Relaxed structures: Mn3N2

Films of Mn3N2 with (0001) faces were cut to different thicknesses. Each has the bulk's composition, and bare surfaces. The in-plane lattice was held at the bulk's, and all atoms relaxed.

Mn3N2 (R-3c), spin-polarized, relaxed in PBEsol (Quantum ESPRESSO):
{"group": "R-3c", "cell": {"a": 4.681, "c": 13.678}, "sites": [["Mn", "18e", 0, 0.3228, 0.25], ["N", "12c", 0, 0, 0.1568]]}

The (0001) surface of Mn3N2 (R-3c), 6.8 Å film, spin-polarized, relaxed in r2SCAN (VASP):
15
Lattice="4.9812 0 0 -2.4906 4.3138 0 0 0 19.5757" pbc="T T F"
N 2.491 1.438 6.712
Mn 3.267 0.107 7.67
Mn 0.95 1.431 7.67
Mn 3.255 2.776 7.67
N 0 2.876 8.337
N 0 0 8.438
Mn 1.659 0.002 9.788
Mn 4.15 1.436 9.788
Mn 1.663 2.876 9.788
N 2.491 1.438 11.137
N 0 2.876 11.238
Mn 3.44 0.007 11.906
Mn 0.776 1.331 11.906
Mn 3.255 2.976 11.906
N 0 0 12.864

The (0001) surface of Mn3N2 (R-3c), 6.8 Å film, spin-polarized, relaxed in PBEsol (Quantum ESPRESSO):
15
Lattice="4.6812 0 0 -2.3406 4.0541 0 0 0 19.5757" pbc="T T F"
N 2.341 1.351 6.662
Mn 3.116 0.071 7.614
Mn 0.844 1.32 7.614
Mn 3.062 2.663 7.614
N 0 2.703 8.464
N 0 0 8.644
Mn -0.766 1.377 9.788
Mn 1.531 2.703 9.788
Mn -0.766 4.029 9.788
N 2.341 1.351 10.931
N 0 2.703 11.112
Mn 3.185 0.032 11.962
Mn 0.776 1.28 11.962
Mn 3.062 2.742 11.962
N 0 0 12.913

The (0001) surface of Mn3N2 (R-3c), 9.1 Å film, spin-polarized, relaxed in r2SCAN (VASP):
20
Lattice="4.9812 0 0 -2.4906 4.3138 0 0 0 21.8577" pbc="T T F"
N 2.491 1.438 6.627
Mn 3.265 0.142 7.641
Mn 0.981 1.415 7.641
Mn 3.225 2.756 7.641
N 0 2.876 8.171
N 0 0 8.415
Mn 1.683 0.012 9.727
Mn 4.129 1.452 9.727
Mn 1.66 2.85 9.727
N 2.491 1.438 10.877
N 0 2.876 10.981
Mn 0.831 1.464 12.131
Mn -1.638 2.862 12.131
Mn 0.807 4.301 12.131
N 0 0 13.442
N 2.491 1.438 13.687
Mn -0.735 1.557 14.216
Mn 1.509 2.899 14.216
Mn -0.774 4.171 14.216
N 0 2.876 15.231

The (0001) surface of Mn3N2 (R-3c), 9.1 Å film, spin-polarized, relaxed in PBEsol (Quantum ESPRESSO):
20
Lattice="4.6812 0 0 -2.3406 4.0541 0 0 0 21.8577" pbc="T T F"
N 2.341 1.351 6.651
Mn 3.113 0.072 7.606
Mn 0.846 1.322 7.606
Mn 3.062 2.66 7.606
N 0 2.703 8.477
N 0 0 8.647
Mn -0.749 1.38 9.799
Mn 1.52 2.716 9.799
Mn -0.771 4.013 9.799
N 2.341 1.351 10.792
N 0 2.703 11.066
Mn 3.112 0.041 12.059
Mn 0.821 1.339 12.059
Mn 3.09 2.674 12.059
N 0 0 13.211
N 2.341 1.351 13.381
Mn -0.722 1.394 14.252
Mn 1.494 2.732 14.252
Mn -0.773 3.982 14.252
N 0 2.703 15.207
